Relaxed structures: YO2

In YO2, every Y atom was replaced by Sc or Lu. Each began in the structure of YO2, and the atoms and the lattice relaxed within its symmetry.

YO2 (P-1), relaxed in r2SCAN (our DFT code):
{"group": "P-1", "cell": {"a": 3.72, "b": 5.618, "c": 6.522, "alpha": 113.26, "beta": 103.98, "gamma": 90.26}, "sites": [["O", "2i", 0.1266, 0.9624, 0.4358], ["O", "2i", 0.1635, 0.383, 0.3202], ["O", "2i", 0.4997, 0.2262, 0.9486], ["Y", "1a", 0, 0, 0], ["Y", "2i", 0.3462, 0.4165, 0.7001]]}

YO2 (P-1), relaxed in PBEsol (our DFT code):
{"group": "P-1", "cell": {"a": 3.695, "b": 5.585, "c": 6.476, "alpha": 113.12, "beta": 103.88, "gamma": 90.48}, "sites": [["O", "2i", 0.1276, 0.9635, 0.4356], ["O", "2i", 0.1635, 0.3823, 0.3208], ["O", "2i", 0.4998, 0.2262, 0.949], ["Y", "1a", 0, 0, 0], ["Y", "2i", 0.3454, 0.4178, 0.7011]]}

YO2 (P-1), relaxed in r2SCAN+rVV10+SOC (our DFT code):
{"group": "P-1", "cell": {"a": 3.701, "b": 5.609, "c": 6.504, "alpha": 113.36, "beta": 103.97, "gamma": 90.08}, "sites": [["O", "2i", 0.1275, 0.9615, 0.4358], ["O", "2i", 0.163, 0.3819, 0.3205], ["O", "2i", 0.4982, 0.2257, 0.9478], ["Y", "1a", 0, 0, 0], ["Y", "2i", 0.3478, 0.4161, 0.7]]}

YO2 (P-1), relaxed in HSEsol (our DFT code):
{"group": "P-1", "cell": {"a": 3.657, "b": 5.62, "c": 6.47, "alpha": 113.52, "beta": 104.2, "gamma": 90.3}, "sites": [["O", "2i", 0.1214, 0.9632, 0.4349], ["O", "2i", 0.163, 0.3811, 0.3199], ["O", "2i", 0.4952, 0.2253, 0.946], ["Y", "1a", 0, 0, 0], ["Y", "2i", 0.3458, 0.4197, 0.7007]]}

YO2 (P-1), relaxed in HSE06 (our DFT code):
{"group": "P-1", "cell": {"a": 3.696, "b": 5.66, "c": 6.525, "alpha": 113.35, "beta": 104.19, "gamma": 90.49}, "sites": [["O", "2i", 0.1203, 0.9639, 0.4351], ["O", "2i", 0.1636, 0.382, 0.3192], ["O", "2i", 0.4974, 0.2258, 0.9463], ["Y", "1a", 0, 0, 0], ["Y", "2i", 0.3446, 0.4213, 0.7017]]}

YO2 (P-1), relaxed in optB88-vdW (CP2K):
{"group": "P-1", "cell": {"a": 3.737, "b": 5.626, "c": 6.518, "alpha": 113.41, "beta": 103.84, "gamma": 90.23}, "sites": [["O", "2i", 0.1316, 0.9603, 0.4332], ["O", "2i", 0.1637, 0.3853, 0.3198], ["O", "2i", 0.4977, 0.7735, 0.0501], ["Y", "1a", 0, 0, 0], ["Y", "2i", 0.345, 0.4123, 0.6979]]}

ScO2 (P-1), relaxed in r2SCAN (our DFT code):
{"group": "P-1", "cell": {"a": 3.483, "b": 5.236, "c": 6.076, "alpha": 112.74, "beta": 103.31, "gamma": 91.94}, "sites": [["O", "2i", 0.1336, 0.9595, 0.432], ["O", "2i", 0.1661, 0.3817, 0.3184], ["O", "2i", 0.491, 0.7748, 0.0566], ["Sc", "1a", 0, 0, 0], ["Sc", "2i", 0.337, 0.4249, 0.7052]]}

ScO2 (P-1), relaxed in PBEsol (our DFT code):
{"group": "P-1", "cell": {"a": 3.466, "b": 5.214, "c": 6.036, "alpha": 112.66, "beta": 103.2, "gamma": 92.07}, "sites": [["O", "2i", 0.1341, 0.96, 0.4313], ["O", "2i", 0.1662, 0.3812, 0.319], ["O", "2i", 0.4904, 0.7748, 0.0563], ["Sc", "1a", 0, 0, 0], ["Sc", "2i", 0.3364, 0.4258, 0.7057]]}

ScO2 (P-1), relaxed in optB88-vdW (CP2K):
{"group": "P-1", "cell": {"a": 3.5, "b": 5.253, "c": 6.085, "alpha": 112.75, "beta": 103.26, "gamma": 92.0}, "sites": [["O", "2i", 0.136, 0.9581, 0.4289], ["O", "2i", 0.1661, 0.3826, 0.3183], ["O", "2i", 0.4892, 0.7745, 0.0558], ["Sc", "1a", 0, 0, 0], ["Sc", "2i", 0.3361, 0.4237, 0.7047]]}

LuO2 (P-1), relaxed in r2SCAN (our DFT code):
{"group": "P-1", "cell": {"a": 3.643, "b": 5.486, "c": 6.348, "alpha": 113.2, "beta": 103.59, "gamma": 90.87}, "sites": [["Lu", "1a", 0, 0, 0], ["Lu", "2i", 0.342, 0.415, 0.6994], ["O", "2i", 0.1309, 0.9617, 0.4329], ["O", "2i", 0.1642, 0.3852, 0.3194], ["O", "2i", 0.4967, 0.7744, 0.0521]]}

LuO2 (P-1), relaxed in PBEsol (our DFT code):
{"group": "P-1", "cell": {"a": 3.626, "b": 5.47, "c": 6.319, "alpha": 113.05, "beta": 103.49, "gamma": 91.1}, "sites": [["Lu", "1a", 0, 0, 0], ["Lu", "2i", 0.3414, 0.4171, 0.7008], ["O", "2i", 0.1316, 0.963, 0.4331], ["O", "2i", 0.1643, 0.3841, 0.3199], ["O", "2i", 0.4967, 0.7746, 0.0523]]}

LuO2 (P-1), relaxed in r2SCAN+rVV10+SOC (our DFT code):
{"group": "P-1", "cell": {"a": 3.623, "b": 5.461, "c": 6.309, "alpha": 113.4, "beta": 103.51, "gamma": 90.62}, "sites": [["Lu", "1a", 0, 0, 0], ["Lu", "2i", 0.3431, 0.4115, 0.6975], ["O", "2i", 0.1318, 0.9596, 0.4309], ["O", "2i", 0.1638, 0.3858, 0.3194], ["O", "2i", 0.4966, 0.7745, 0.0515]]}

LuO2 (P-1), relaxed in HSEsol (our DFT code):
{"group": "P-1", "cell": {"a": 3.593, "b": 5.525, "c": 6.338, "alpha": 113.19, "beta": 103.8, "gamma": 91.06}, "sites": [["Lu", "1a", 0, 0, 0], ["Lu", "2i", 0.3416, 0.4225, 0.7022], ["O", "2i", 0.124, 0.9614, 0.4337], ["O", "2i", 0.1637, 0.3802, 0.3195], ["O", "2i", 0.4983, 0.2248, 0.9442]]}

LuO2 (P-1), relaxed in HSE06 (our DFT code):
{"group": "P-1", "cell": {"a": 3.632, "b": 5.572, "c": 6.4, "alpha": 113.03, "beta": 103.89, "gamma": 91.14}, "sites": [["Lu", "1a", 0, 0, 0], ["Lu", "2i", 0.3411, 0.4242, 0.7031], ["O", "2i", 0.1226, 0.9613, 0.434], ["O", "2i", 0.1641, 0.3806, 0.3189], ["O", "2i", 0.4993, 0.2253, 0.9445]]}

LuO2 (P-1), relaxed in optB88-vdW (CP2K):
{"group": "P-1", "cell": {"a": 3.673, "b": 5.487, "c": 6.36, "alpha": 113.27, "beta": 103.53, "gamma": 90.75}, "sites": [["Lu", "1a", 0, 0, 0], ["Lu", "2i", 0.3424, 0.4119, 0.698], ["O", "2i", 0.1338, 0.9597, 0.4293], ["O", "2i", 0.1639, 0.3877, 0.3191], ["O", "2i", 0.4945, 0.7744, 0.0507]]}

LuO2 (P-1), held on the lattice of YO2, relaxed in r2SCAN (our DFT code):
{"group": "P-1", "cell": {"a": 3.72, "b": 5.619, "c": 6.522, "alpha": 113.24, "beta": 103.98, "gamma": 90.29}, "sites": [["Lu", "1a", 0, 0, 0], ["Lu", "2i", 0.3436, 0.4206, 0.7029], ["O", "2i", 0.1284, 0.9672, 0.4361], ["O", "2i", 0.1655, 0.3864, 0.3184], ["O", "2i", 0.4966, 0.7724, 0.0512]]}

LuO2 (P-1), held on the lattice of YO2, relaxed in PBEsol (our DFT code):
{"group": "P-1", "cell": {"a": 3.695, "b": 5.585, "c": 6.476, "alpha": 113.12, "beta": 103.88, "gamma": 90.48}, "sites": [["Lu", "1a", 0, 0, 0], ["Lu", "2i", 0.3435, 0.4216, 0.7035], ["O", "2i", 0.1296, 0.9682, 0.436], ["O", "2i", 0.1654, 0.3854, 0.319], ["O", "2i", 0.4974, 0.7727, 0.0512]]}

LuO2 (P-1), held on the lattice of YO2, relaxed in HSE06 (our DFT code):
{"group": "P-1", "cell": {"a": 3.695, "b": 5.66, "c": 6.526, "alpha": 113.34, "beta": 104.2, "gamma": 90.49}, "sites": [["Lu", "1a", 0, 0, 0], ["Lu", "2i", 0.343, 0.4266, 0.7047], ["O", "2i", 0.1199, 0.9641, 0.4347], ["O", "2i", 0.1651, 0.383, 0.318], ["O", "2i", 0.4998, 0.2268, 0.9462]]}

LuO2 (P-1), held on the lattice of YO2, relaxed in optB88-vdW (CP2K):
{"group": "P-1", "cell": {"a": 3.738, "b": 5.626, "c": 6.517, "alpha": 113.4, "beta": 103.84, "gamma": 90.23}, "sites": [["Lu", "1a", 0, 0, 0], ["Lu", "2i", 0.3452, 0.417, 0.7012], ["O", "2i", 0.1324, 0.9662, 0.4331], ["O", "2i", 0.1642, 0.3887, 0.3181], ["O", "2i", 0.4945, 0.7728, 0.0505]]}
